Relaxed structures: Mg2NiAl3

In Mg2NiAl3, every Ni atom was replaced by Co, Rh or Ir. Each began in the structure of Mg2NiAl3, and the atoms and the lattice relaxed within its symmetry.

Mg2NiAl3 (P63/mmc), relaxed in optB86b-vdW (VASP):
{"group": "P6_3/mmc", "cell": {"a": 5.263, "c": 8.151}, "sites": [["Al", "6h", 0.1651, 0.3302, 0.75], ["Mg", "4f", "1/3", "2/3", 0.06], ["Ni", "2a", 0, 0, 0]]}

Mg2NiAl3 (P63/mmc), relaxed in r2SCAN+rVV10 (VASP):
{"group": "P6_3/mmc", "cell": {"a": 5.228, "c": 8.118}, "sites": [["Al", "6h", 0.1646, 0.3293, 0.75], ["Mg", "4f", "1/3", "2/3", 0.0597], ["Ni", "2a", 0, 0, 0]]}

Mg2CoAl3 (P63/mmc), relaxed in optB86b-vdW (VASP):
{"group": "P6_3/mmc", "cell": {"a": 5.246, "c": 8.118}, "sites": [["Al", "6h", 0.1632, 0.3264, 0.75], ["Co", "2a", 0, 0, 0], ["Mg", "4f", "1/3", "2/3", 0.0564]]}

Mg2RhAl3 (P63/mmc), relaxed in optB86b-vdW (VASP):
{"group": "P6_3/mmc", "cell": {"a": 5.258, "c": 8.414}, "sites": [["Al", "6h", 0.1658, 0.3316, 0.75], ["Mg", "4f", "1/3", "2/3", 0.0572], ["Rh", "2a", 0, 0, 0]]}

Mg2RhAl3 (P63/mmc), relaxed in r2SCAN+rVV10 (VASP):
{"group": "P6_3/mmc", "cell": {"a": 5.233, "c": 8.382}, "sites": [["Al", "6h", 0.1653, 0.3306, 0.75], ["Mg", "4f", "1/3", "2/3", 0.0568], ["Rh", "2a", 0, 0, 0]]}

Mg2IrAl3 (P63/mmc), relaxed in optB86b-vdW (VASP):
{"group": "P6_3/mmc", "cell": {"a": 5.237, "c": 8.453}, "sites": [["Al", "6h", 0.1656, 0.3312, 0.75], ["Ir", "2a", 0, 0, 0], ["Mg", "4f", "1/3", "2/3", 0.0569]]}

Mg2IrAl3 (P63/mmc), relaxed in r2SCAN+rVV10 (VASP):
{"group": "P6_3/mmc", "cell": {"a": 5.209, "c": 8.424}, "sites": [["Al", "6h", 0.1649, 0.3298, 0.75], ["Ir", "2a", 0, 0, 0], ["Mg", "4f", "1/3", "2/3", 0.0563]]}
